Crystal record: RhPd3Au5 (Imm2)

This crystal was built from RhPd8 (I4/mmm) by replacing 62.5% of the Pd by Au in an ordered pattern.

Method
The geometry is from r2SCAN (VASP, 450 eV cutoff) under symmetry constraints. Values from PBEsol (VASP) and the machine-learned potential MACE-MPA-0 follow a separate relaxation.

Computing times, on virtual CPUs of a shared Intel Xeon server
Method | k-points | One run
r2SCAN (VASP) | 9×9×9 | not given
r2SCAN (GPAW) | 9×9×9 | 14 min on 8 CPUs
PBEsol (VASP) | 9×9×9 | not given
MS-PBEl (VASP) | 9×9×9 | not given
MACE-MPA-0 | n/a | under 1 s on 1 CPU
One run is the wall time to compute the 9-atom cell from scratch, at fixed geometry with those k-points, plus any analysis of its bands, orbitals and charges, which differs between methods.

The density of states is a broadened average over interpolated bands, and can be 20% or more from the value at the Fermi level itself.

Structure
{"space_group": "Imm2 (No. 44)", "abc_angstrom": [3.947, 8.633, 8.577], "angles": [90, 90, 90], "sites": [["Rh", "2a", 0, 0, 0.0025], ["Au", "4d", 0, 0.336, 0.3343], ["Pd", "4d", 0, 0.3369, 0.6635], ["Au", "4d", 0, 0.3309, 0.002], ["Au", "2a", 0, 0, 0.329], ["Pd", "2a", 0, 0, 0.6691]]}

Properties
Method | Formation energy (eV/atom) | Volume per atom (Å³) | Bulk modulus (GPa) | Density of states within 0.4 eV of E_F (states/eV per atom)
r2SCAN | −0.007 | 16.24 | n/a | 0.91
PBEsol | 0.003 | 15.74 | n/a | 0.97
MACE-MPA-0 | 0.001 | 16.70 | 146 | n/a

It has no band gap in r2SCAN, and the states at the Fermi level are mainly Rh d and Pd d.

Stability
At 0 K, MACE-MPA-0 finds no imaginary vibration in a supercell of 72 atoms.